Relaxed structures: MgCo2In

Superlattices of MgCo2In and MgPt2In were built with (001) interfaces. Each has n planes of Co and then n of Pt, and n was varied. Each stands free: its atoms and lattice relaxed, so the two kinds of layer share one in-plane lattice. The two pure crystals are given unstrained, in the same structure.

MgCo2In (P4/mmm), relaxed in r2SCAN (VASP):
{"group": "P4/mmm", "cell": {"a": 4.261, "c": 3.078}, "sites": [["Co", "2e", 0, 0.5, 0.5], ["In", "1c", 0.5, 0.5, 0], ["Mg", "1a", 0, 0, 0]]}

MgCoPtIn (P4/mmm), 1 + 1 superlattice, relaxed in PBEsol (VASP):
{"group": "P4/mmm", "cell": {"a": 4.188, "c": 6.878}, "sites": [["Co", "2e", 0, 0.5, 0.5], ["In", "2h", 0.5, 0.5, 0.27], ["Mg", "2g", 0, 0, 0.2644], ["Pt", "2f", 0, 0.5, 0]]}

MgCoPtIn (P4/mmm), 2 + 2 superlattice, relaxed in r2SCAN (VASP):
{"group": "P4/mmm", "cell": {"a": 4.226, "c": 13.67}, "sites": [["Co", "4i", 0, 0.5, 0.3858], ["In", "1c", 0.5, 0.5, 0], ["In", "1d", 0.5, 0.5, 0.5], ["In", "2h", 0.5, 0.5, 0.2722], ["Mg", "1a", 0, 0, 0], ["Mg", "1b", 0, 0, 0.5], ["Mg", "2g", 0, 0, 0.2685], ["Pt", "4i", 0, 0.5, 0.1358]]}

MgCoPtIn (P4/mmm), 2 + 2 superlattice, relaxed in PBEsol (VASP):
{"group": "P4/mmm", "cell": {"a": 4.185, "c": 13.768}, "sites": [["Co", "4i", 0, 0.5, 0.3855], ["In", "1c", 0.5, 0.5, 0], ["In", "1d", 0.5, 0.5, 0.5], ["In", "2h", 0.5, 0.5, 0.2717], ["Mg", "1a", 0, 0, 0], ["Mg", "1b", 0, 0, 0.5], ["Mg", "2g", 0, 0, 0.268], ["Pt", "4i", 0, 0.5, 0.1351]]}

MgPt2In (P4/mmm), relaxed in PBEsol (VASP):
{"group": "P4/mmm", "cell": {"a": 4.156, "c": 3.771}, "sites": [["In", "1c", 0.5, 0.5, 0], ["Mg", "1a", 0, 0, 0], ["Pt", "2e", 0, 0.5, 0.5]]}
